Crystal record: Rb2KFeF6 (Fm-3m)

The starting structure is Materials Project mp-561067.

Method
VASP relaxed the atoms and the lattice in PBE+U, with PBE PAW potentials (F, K_sv, Fe_pv, Rb_sv), a 520 eV cutoff, Gaussian smearing of 0.05 eV, U = 5.3 eV on Fe d and 5×5×5 k-points along the computed cell's own vectors. r2SCAN was run once at that geometry, with no U, from the same starting spins. The spins are collinear and spin–orbit coupling is left out, so no moment has an orbital part. An atom's moment is the part within a sphere round it, so the atoms' moments needn't add up to the cell's. In a test, such moments on V to Ni lay typically 0.2 to 0.4 μB from measured ordered moments. In a test, a search of spin orders like the one below ended with antiparallel spins for three in four known antiferromagnets, and with parallel ones for seven in eight ferromagnets.

Computing times, on virtual CPUs of a shared Intel Xeon server
Method | k-points | Work | Runs | Total CPU time
PBE+U (VASP) | 5×5×5 | 1 cell of 10 atoms, relaxed | 6 | 2.2 h
r2SCAN (VASP) | 5×5×5 | 1 cell of 10 atoms, fixed geometry | 1 | 11 min
A total includes any relaxation, mostly from another method's geometry, and further runs for band edges, spin states, other properties or references, whose cells and meshes can differ.

The PBE+U formation energy is against the pure elements, each relaxed by the same method but with no U on Fe. It includes the fitted corrections of Wang et al. (2021) that the Materials Project uses: −0.462 eV for each F and −2.256 eV for each Fe. In a test on known compounds, such values lay typically 0.05 eV per atom from measured enthalpies, and over 0.18 in one case of ten. It doesn't show whether the crystal is stable against other compounds.

Results
Net spin moment of the 10-atom cell: PBE+U gives 5.00 μB, r2SCAN gives 5.00 μB
Formation energy: PBE+U gives −2.956 eV/atom
Volume: PBE+U gives 18.41 Å³ per atom

In PBE+U the state given has parallel spins, and a gap at the computed k-points. Its spins started with sizes of 5 μB on Fe. The crystal was first relaxed from a start with parallel spins, and two other patterns of signs were then tried at that geometry. The first state is the one given. The nearest other had antiparallel spins that cancel, and lay within 1 meV per atom of Fe of it, above or below. So small a difference leaves the true order open. The relaxation kept the symmetry of the atoms and their starting spins. Any distortions of under 0.02 Å were then averaged out.

Structure
The crystal is cubic (Fm-3m). Its 10-atom cell in JSON:
{"lattice_angstrom": [[0.0, 4.5153, 4.5153], [4.5153, 0.0, 4.5153], [4.5153, 4.5153, 0.0]], "species": ["F", "F", "F", "F", "F", "F", "K", "Fe", "Rb", "Rb"], "fractional": [[0.7825, 0.2175, 0.7825], [0.2175, 0.2175, 0.7825], [0.7825, 0.7825, 0.2175], [0.7825, 0.2175, 0.2175], [0.2175, 0.7825, 0.2175], [0.2175, 0.7825, 0.7825], [0.5, 0.5, 0.5], [0.0, 0.0, 0.0], [0.75, 0.75, 0.75], [0.25, 0.25, 0.25]]}

Spin moments in μB, in the same order of atoms:
PBE+U: 0.08 0.08 0.08 0.08 0.08 0.08 0.01 4.42 0.00 0.00
r2SCAN: 0.10 0.10 0.10 0.10 0.10 0.10 0.01 4.29 0.00 0.00

Experiment
The measured lattice constant a is 8.869 Å at 293 K (Massa et al., 1986; one of 2 reports), while PBE+U gives 9.031 Å.